Orthorhombic Zn2GaMg from first principles

Zn2GaMg was modelled from Zn2GaAl (Pmma) by replacing Al by Mg.

The geometry is from PBEsol (our DFT code, 420 eV cutoff) under symmetry constraints. Values from the machine-learned potential MACE-MPA-0 follow a separate relaxation.

Computing times, on virtual CPUs of a shared AMD EPYC server
Method | k-points | One run
PBEsol (our DFT code) | 9×9×5 | 36 s on 1 CPU
MS-PBEl (VASP) | 9×9×5 | not given
r2SCAN (VASP) | 9×9×5 | not given
HSE06 (our DFT code) | 7×7×4 | 45 s on 4 CPUs
HISS (our DFT code) | 7×7×4 | 48 s on 4 CPUs
MACE-MPA-0 | n/a | under 1 s on 1 CPU
One run is the wall time to compute the 8-atom cell from scratch, at fixed geometry with those k-points, plus any analysis of its bands, orbitals and charges, which differs between methods.

PBEsol: This metal's shear constants change too much with the k-mesh or smearing to give. The density of states is a broadened average over interpolated bands, and can be 20% or more from the value at the Fermi level itself.

Orthorhombic, Pmma (No. 51), with a = 4.029 Å, b = 4.018 Å, c = 8.036 Å
Mg 2f (1/4, 1/2, 0.640)
Zn 2e (3/4, 0, 0.112), 2f (1/4, 1/2, 0.106)
Ga 2e (1/4, 0, 0.351)

Property | Method and value
Formation energy (eV/atom) | PBEsol gives −0.054, MACE-MPA-0 gives −0.061
Volume per atom (Å³) | PBEsol gives 16.26, MACE-MPA-0 gives 17.22
Bulk modulus (GPa) | PBEsol gives 64, MACE-MPA-0 gives 53
Density of states at E_F (states/eV per atom) | PBEsol gives 0.31
Highest phonon at Γ (cm⁻¹) | PBEsol gives 264, MACE-MPA-0 gives 227

It has no band gap in PBEsol, and the states at the Fermi level are mainly Ga p and Zn p. It has none in HSE06 or HISS either.

At 0 K, PBEsol finds no imaginary vibration at the zone centre.